Relaxed structures: W2GeSi3

In W2GeSi3, every W atom was replaced by Ti, Mo or Ta. Each began in the structure of W2GeSi3, and the atoms and the lattice relaxed within its symmetry.

W2GeSi3 (P4/nmm), relaxed in PBEsol (our DFT code):
{"group": "P4/nmm", "origin": 2, "cell": {"a": 4.568, "c": 7.904}, "sites": [["Ge", "2c", 0.25, 0.25, 0.1668], ["Si", "2c", 0.25, 0.25, 0.8337], ["Si", "4f", 0.25, 0.75, 0.3371], ["W", "2a", 0.25, 0.75, 0], ["W", "2c", 0.25, 0.25, 0.504]]}

W2GeSi3 (P4/nmm), relaxed in r2SCAN+D3(BJ)-ATM+SOC (our DFT code):
{"group": "P4/nmm", "origin": 2, "cell": {"a": 4.568, "c": 7.871}, "sites": [["Ge", "2c", 0.25, 0.25, 0.1666], ["Si", "2c", 0.25, 0.25, 0.8338], ["Si", "4f", 0.25, 0.75, 0.3373], ["W", "2a", 0.25, 0.75, 0], ["W", "2c", 0.25, 0.25, 0.5037]]}

W2GeSi3 (P4/nmm), relaxed in TM (VASP):
{"group": "P4/nmm", "origin": 2, "cell": {"a": 4.56, "c": 7.897}, "sites": [["Ge", "2c", 0.25, 0.25, 0.1669], ["Si", "2c", 0.25, 0.25, 0.8329], ["Si", "4f", 0.25, 0.75, 0.3365], ["W", "2a", 0.25, 0.75, 0], ["W", "2c", 0.25, 0.25, 0.5038]]}

Ti2GeSi3 (P4/nmm), unstable to distortion according to a learned potential, relaxed in r2SCAN (our DFT code):
{"group": "P4/nmm", "origin": 2, "cell": {"a": 4.563, "c": 8.399}, "sites": [["Ge", "2c", 0.25, 0.25, 0.1744], ["Si", "2c", 0.25, 0.25, 0.8194], ["Si", "4f", 0.25, 0.75, 0.3368], ["Ti", "2a", 0.25, 0.75, 0], ["Ti", "2c", 0.25, 0.25, 0.5022]]}

Ti2GeSi3 (P4/nmm), unstable to distortion according to a learned potential, relaxed in PBEsol (our DFT code):
{"group": "P4/nmm", "origin": 2, "cell": {"a": 4.542, "c": 8.361}, "sites": [["Ge", "2c", 0.25, 0.25, 0.1718], ["Si", "2c", 0.25, 0.25, 0.8224], ["Si", "4f", 0.25, 0.75, 0.3362], ["Ti", "2a", 0.25, 0.75, 0], ["Ti", "2c", 0.25, 0.25, 0.5023]]}

Ti2GeSi3 (P4/nmm), unstable to distortion according to a learned potential, relaxed in r2SCAN+D3(BJ)-ATM+SOC (our DFT code):
{"group": "P4/nmm", "origin": 2, "cell": {"a": 4.538, "c": 8.375}, "sites": [["Ge", "2c", 0.25, 0.25, 0.1741], ["Si", "2c", 0.25, 0.25, 0.8197], ["Si", "4f", 0.25, 0.75, 0.3361], ["Ti", "2a", 0.25, 0.75, 0], ["Ti", "2c", 0.25, 0.25, 0.5022]]}

Mo2GeSi3 (P4/nmm), relaxed in PBEsol (our DFT code):
{"group": "P4/nmm", "origin": 2, "cell": {"a": 4.551, "c": 7.907}, "sites": [["Ge", "2c", 0.25, 0.25, 0.1658], ["Mo", "2a", 0.25, 0.75, 0], ["Mo", "2c", 0.25, 0.25, 0.5035], ["Si", "2c", 0.25, 0.25, 0.8338], ["Si", "4f", 0.25, 0.75, 0.3376]]}

Mo2GeSi3 (P4/nmm), relaxed in r2SCAN+D3(BJ)-ATM+SOC (our DFT code):
{"group": "P4/nmm", "origin": 2, "cell": {"a": 4.555, "c": 7.886}, "sites": [["Ge", "2c", 0.25, 0.25, 0.1657], ["Mo", "2a", 0.25, 0.75, 0], ["Mo", "2c", 0.25, 0.25, 0.5034], ["Si", "2c", 0.25, 0.25, 0.8339], ["Si", "4f", 0.25, 0.75, 0.3378]]}

Ta2GeSi3 (P4/nmm), relaxed in PBEsol (our DFT code):
{"group": "P4/nmm", "origin": 2, "cell": {"a": 4.638, "c": 8.23}, "sites": [["Ge", "2c", 0.25, 0.25, 0.1692], ["Si", "2c", 0.25, 0.25, 0.8302], ["Si", "4f", 0.25, 0.75, 0.3351], ["Ta", "2a", 0.25, 0.75, 0], ["Ta", "2c", 0.25, 0.25, 0.5022]]}

Ta2GeSi3 (P4/nmm), relaxed in r2SCAN+D3(BJ)-ATM+SOC (our DFT code):
{"group": "P4/nmm", "origin": 2, "cell": {"a": 4.641, "c": 8.208}, "sites": [["Ge", "2c", 0.25, 0.25, 0.1695], ["Si", "2c", 0.25, 0.25, 0.8298], ["Si", "4f", 0.25, 0.75, 0.3352], ["Ta", "2a", 0.25, 0.75, 0], ["Ta", "2c", 0.25, 0.25, 0.5022]]}

Ta2GeSi3 (P4/nmm), relaxed in TM (VASP):
{"group": "P4/nmm", "origin": 2, "cell": {"a": 4.627, "c": 8.234}, "sites": [["Ge", "2c", 0.25, 0.25, 0.1699], ["Si", "2c", 0.25, 0.25, 0.8289], ["Si", "4f", 0.25, 0.75, 0.3338], ["Ta", "2a", 0.25, 0.75, 0], ["Ta", "2c", 0.25, 0.25, 0.5021]]}

Ta2GeSi3 (P4/nmm), held on the lattice of W2GeSi3, relaxed in r2SCAN (our DFT code):
{"group": "P4/nmm", "origin": 2, "cell": {"a": 4.583, "c": 7.894}, "sites": [["Ge", "2c", 0.25, 0.25, 0.1688], ["Si", "2c", 0.25, 0.25, 0.8301], ["Si", "4f", 0.25, 0.75, 0.3349], ["Ta", "2a", 0.25, 0.75, 0], ["Ta", "2c", 0.25, 0.25, 0.5019]]}

Ta2GeSi3 (P4/nmm), held on the lattice of W2GeSi3, relaxed in PBEsol (our DFT code):
{"group": "P4/nmm", "origin": 2, "cell": {"a": 4.568, "c": 7.904}, "sites": [["Ge", "2c", 0.25, 0.25, 0.1688], ["Si", "2c", 0.25, 0.25, 0.8301], ["Si", "4f", 0.25, 0.75, 0.3346], ["Ta", "2a", 0.25, 0.75, 0], ["Ta", "2c", 0.25, 0.25, 0.5019]]}

Ta2GeSi3 (P4/nmm), held on the lattice of W2GeSi3, relaxed in r2SCAN+D3(BJ)-ATM+SOC (our DFT code):
{"group": "P4/nmm", "origin": 2, "cell": {"a": 4.568, "c": 7.871}, "sites": [["Ge", "2c", 0.25, 0.25, 0.1689], ["Si", "2c", 0.25, 0.25, 0.8299], ["Si", "4f", 0.25, 0.75, 0.3347], ["Ta", "2a", 0.25, 0.75, 0], ["Ta", "2c", 0.25, 0.25, 0.5019]]}

Ta2GeSi3 (P4/nmm), held on the lattice of W2GeSi3, relaxed in TM (VASP):
{"group": "P4/nmm", "origin": 2, "cell": {"a": 4.56, "c": 7.898}, "sites": [["Ge", "2c", 0.25, 0.25, 0.1673], ["Si", "2c", 0.25, 0.25, 0.8288], ["Si", "4f", 0.25, 0.75, 0.3336], ["Ta", "2a", 0.25, 0.75, 0], ["Ta", "2c", 0.25, 0.25, 0.5015]]}
